Relaxed structures: CdZnSeTe

In CdZnSeTe, every Cd atom was replaced by Be, Sn, Hg or Pb. Each began in the structure of CdZnSeTe, and the atoms and the lattice relaxed within its symmetry.

BeZnSeTe (P3m1), relaxed in PBEsol (VASP):
{"group": "P3m1", "cell": {"a": 3.96, "c": 6.588}, "sites": [["Be", "1b", "1/3", "2/3", 0.0153], ["Se", "1a", 0, 0, 0.1093], ["Te", "1b", "1/3", "2/3", 0.6463], ["Zn", "1a", 0, 0, 0.4771]]}

SnZnSeTe (P3m1), unstable to distortion according to a learned potential, relaxed in PBEsol (VASP):
{"group": "P3m1", "cell": {"a": 4.24, "c": 8.269}, "sites": [["Se", "1a", 0, 0, 0.1755], ["Sn", "1b", "1/3", "2/3", 0.0071], ["Te", "1b", "1/3", "2/3", 0.5839], ["Zn", "1a", 0, 0, 0.4815]]}

PbZnSeTe (P3m1), unstable to distortion according to a learned potential, relaxed in PBEsol (VASP):
{"group": "P3m1", "cell": {"a": 4.315, "c": 8.149}, "sites": [["Pb", "1b", "1/3", "2/3", 0.0041], ["Se", "1a", 0, 0, 0.1764], ["Te", "1b", "1/3", "2/3", 0.5842], ["Zn", "1a", 0, 0, 0.4834]]}

HgZnSeTe (P3m1), held on the lattice of CdZnSeTe, relaxed in PBEsol (VASP):
{"group": "P3m1", "cell": {"a": 4.292, "c": 7.041}, "sites": [["Hg", "1b", "1/3", "2/3", 0.0059], ["Se", "1a", 0, 0, 0.1426], ["Te", "1b", "1/3", "2/3", 0.6111], ["Zn", "1a", 0, 0, 0.4884]]}
